Relaxed structures: GeSb2Se2Te2

One point defect at a time was put into a sheet of GeSb2Se2Te2: Sb-on-Ge antisite; Te vacancy (3-fold site). The perfect cell has 28 atoms. Its lattice was held, and the atoms relaxed.

A sheet of GeSb2Se2Te2, relaxed in r2SCAN (VASP):
28
Lattice="8.2366 0 0 -4.1183 7.1331 0 0 0 23.7003" pbc="T T F"
Se 0 0 6.432
Se 4.118 0 6.432
Se -2.059 3.567 6.432
Se 2.059 3.567 6.432
Ge 2.059 1.189 7.605
Ge 6.177 1.189 7.605
Ge 0 4.755 7.605
Ge 4.118 4.755 7.605
Te 0 2.378 9.991
Te 4.118 2.378 9.991
Te -2.059 5.944 9.991
Te 2.059 5.944 9.991
Sb 0 0 11.77
Sb 4.118 0 11.77
Sb -2.059 3.567 11.77
Sb 2.059 3.567 11.77
Se 2.059 1.189 13.627
Se 6.177 1.189 13.627
Se 0 4.755 13.627
Se 4.118 4.755 13.627
Sb 0 2.378 15.464
Sb 4.118 2.378 15.464
Sb -2.059 5.944 15.464
Sb 2.059 5.944 15.464
Te 0 0 17.232
Te 4.118 0 17.232
Te -2.059 3.567 17.232
Te 2.059 3.567 17.232

A sheet of GeSb2Se2Te2, relaxed in PBE (VASP):
28
Lattice="8.2891 0 0 -4.1445 7.1785 0 0 0 23.7003" pbc="T T F"
Se 0 0 6.429
Se 4.145 0 6.429
Se -2.072 3.589 6.429
Se 2.072 3.589 6.429
Ge 2.072 1.196 7.621
Ge 6.217 1.196 7.621
Ge 0 4.786 7.621
Ge 4.145 4.786 7.621
Te 0 2.393 9.97
Te 4.145 2.393 9.97
Te -2.072 5.982 9.97
Te 2.072 5.982 9.97
Sb 0 0 11.764
Sb 4.145 0 11.764
Sb -2.072 3.589 11.764
Sb 2.072 3.589 11.764
Se 2.072 1.196 13.624
Se 6.217 1.196 13.624
Se 0 4.786 13.624
Se 4.145 4.786 13.624
Sb 0 2.393 15.467
Sb 4.145 2.393 15.467
Sb -2.072 5.982 15.467
Sb 2.072 5.982 15.467
Te 0 0 17.246
Te 4.145 0 17.246
Te -2.072 3.589 17.246
Te 2.072 3.589 17.246

A neutral Sb-on-Ge antisite in a sheet of GeSb2Se2Te2, 28-atom cell, relaxed in r2SCAN (VASP):
28
Lattice="8.2366 0 0 -4.1183 7.1331 0 0 0 23.7003" pbc="T T F"
Se -2.059 3.567 6.423
Se 2.059 3.665 6.357
Se 0.085 7.084 6.357
Se 4.033 7.084 6.357
Sb 2.059 1.189 7.538
Ge 6.177 1.2 7.622
Ge -0.01 4.75 7.622
Ge 4.128 4.75 7.622
Te -0.017 2.388 10.005
Te 4.136 2.388 10.005
Te -2.059 5.924 10.005
Te 2.059 5.944 9.992
Sb 0.003 0.002 11.776
Sb 4.115 0.002 11.776
Sb 2.059 3.563 11.776
Sb -2.059 3.567 11.887
Se 2.059 1.189 13.609
Se 6.177 1.191 13.617
Se -0.002 4.754 13.617
Se 4.12 4.754 13.617
Sb -0.001 2.378 15.473
Sb 4.12 2.378 15.473
Sb -2.059 5.943 15.473
Sb 2.059 5.944 15.53
Te 0.015 0.008 17.242
Te 4.104 0.008 17.242
Te 2.059 3.55 17.242
Te -2.059 3.567 17.224

A neutral Sb-on-Ge antisite in a sheet of GeSb2Se2Te2, 28-atom cell, relaxed in PBE (VASP):
28
Lattice="8.2891 0 0 -4.1445 7.1785 0 0 0 23.7003" pbc="T T F"
Se -2.072 3.589 6.412
Se 2.072 3.674 6.352
Se 0.073 7.136 6.352
Se 4.071 7.136 6.352
Sb 2.072 1.196 7.551
Ge 6.217 1.219 7.639
Ge -0.02 4.774 7.639
Ge 4.164 4.774 7.639
Te -0.02 2.404 9.985
Te 4.164 2.404 9.985
Te -2.072 5.959 9.985
Te 2.072 5.982 9.975
Sb 0.001 0 11.776
Sb 4.144 0 11.776
Sb 2.072 3.588 11.776
Sb -2.072 3.589 11.866
Se 2.072 1.196 13.609
Se 6.217 1.195 13.612
Se 0.001 4.786 13.612
Se 4.143 4.786 13.612
Sb -0.001 2.394 15.479
Sb 4.146 2.394 15.479
Sb -2.072 5.981 15.479
Sb 2.072 5.982 15.525
Te -2.072 3.589 17.242
Te 0.013 0.007 17.257
Te 4.132 0.007 17.257
Te 2.072 3.574 17.257

A neutral Te vacancy (3-fold site) in a sheet of GeSb2Se2Te2, 28-atom cell, relaxed in r2SCAN (VASP):
27
Lattice="8.2366 0 0 -4.1183 7.1331 0 0 0 23.7003" pbc="T T F"
Se 8.209 0.012 6.441
Se 2.041 3.572 6.426
Se 4.077 0.005 6.46
Se 6.149 3.593 6.46
Ge 2.022 1.214 7.623
Ge 6.154 1.198 7.599
Ge -0.013 4.758 7.634
Ge 4.074 4.768 7.623
Te -0.044 2.365 9.968
Te 4.128 2.368 9.973
Te -2.088 5.956 10.036
Te 2.044 5.982 9.968
Sb 2.071 3.555 11.594
Sb 8.212 0.01 11.849
Sb -2.072 3.612 11.813
Sb -0.049 7.115 11.813
Se 2.043 1.164 13.572
Se 4.128 4.776 13.572
Se 6.185 1.18 13.706
Se -0.089 4.803 13.723
Sb -1.963 5.884 15.248
Sb -0.141 2.03 15.617
Sb 4.007 2.438 15.629
Sb 2.286 6.233 15.617
Te -2.039 3.531 17.202
Te 0.037 7.127 17.202
Te 1.995 3.599 17.281

A neutral Te vacancy (3-fold site) in a sheet of GeSb2Se2Te2, 28-atom cell, relaxed in PBE (VASP):
27
Lattice="8.2891 0 0 -4.1445 7.1785 0 0 0 23.7003" pbc="T T F"
Se 8.257 0.014 6.442
Se 2.041 3.603 6.442
Se 4.095 0.003 6.456
Se 6.186 3.625 6.456
Ge 2.03 1.215 7.644
Ge 6.184 1.211 7.618
Ge 4.104 4.807 7.644
Ge -0.026 4.796 7.654
Te -0.041 2.385 9.97
Te 4.154 2.383 9.984
Te -2.109 5.999 10.008
Te 2.055 6.015 9.97
Sb 2.089 3.575 11.658
Sb 8.26 0.012 11.827
Sb -2.072 3.629 11.806
Sb -0.039 7.152 11.806
Se 2.051 1.192 13.592
Se 4.134 4.799 13.592
Se 6.207 1.198 13.663
Se -0.06 4.816 13.738
Sb -1.984 5.927 15.303
Sb -0.095 2.092 15.569
Sb 4.069 2.432 15.577
Sb 2.281 6.208 15.569
Te -2.05 3.561 17.21
Te 2.006 3.623 17.238
Te 0.032 7.166 17.21
